Relaxed structures: NbW3

Films of NbW3 with (010) faces were cut to different thicknesses. Each has the bulk's composition, and bare surfaces. Indices refer to the conventional cell of the ordered crystal (Cmmm). On the cubic axes of the simpler crystal in which Nb and W aren't told apart, (010) is of the type {110}. The in-plane lattice was held at the bulk's, and all atoms relaxed.

The (010) surface of NbW3 (Cmmm), 4.5 Å film, relaxed in r2SCAN (VASP):
8
Lattice="9.0725 0 0 0 3.1919 0 0 0 15.2504" pbc="T T F"
Nb 4.536 0 6.416
W 0 0 6.646
W 2.311 1.596 6.629
W 6.762 1.596 6.629
W 2.311 0 8.622
W 6.762 0 8.622
W 0 1.596 8.604
Nb 4.536 1.596 8.835

The (010) surface of NbW3 (Cmmm), 6.8 Å film, relaxed in r2SCAN (VASP):
12
Lattice="9.0725 0 0 0 3.1919 0 0 0 17.5009" pbc="T T F"
Nb 4.536 0 6.423
W 0 0 6.572
W 2.199 1.596 6.576
W 6.874 1.596 6.576
W 2.251 0 8.75
W 6.821 0 8.75
W 0 1.596 8.75
Nb 4.536 1.596 8.75
W 0 0 10.929
W 2.199 1.596 10.924
W 6.874 1.596 10.924
Nb 4.536 0 11.078

The (010) surface of NbW3 (Cmmm), 6.8 Å film, relaxed in PBEsol (GPAW):
12
Lattice="9.0031 0 0 0 3.1708 0 0 0 17.5009" pbc="T T F"
Nb 4.502 0 6.457
W 0 0 6.597
W 2.193 1.585 6.587
W 6.81 1.585 6.587
W 2.24 0 8.75
W 6.763 0 8.75
W 0 1.585 8.75
Nb 4.502 1.585 8.75
W 0 0 10.904
W 2.193 1.585 10.914
W 6.81 1.585 10.914
Nb 4.502 0 11.044

The (010) surface of NbW3 (Cmmm), 9.0 Å film, relaxed in r2SCAN (VASP):
16
Lattice="9.0725 0 0 0 3.1919 0 0 0 19.7513" pbc="T T F"
Nb 4.536 0 6.431
W 0 0 6.565
W 2.201 1.596 6.582
W 6.872 1.596 6.582
W 2.232 0 8.736
W 6.841 0 8.736
W 0 1.596 8.749
Nb 4.536 1.596 8.719
W 0 0 11.002
Nb 4.536 0 11.032
W 2.232 1.596 11.015
W 6.841 1.596 11.015
W 2.201 0 13.17
W 6.872 0 13.17
W 0 1.596 13.186
Nb 4.536 1.596 13.32
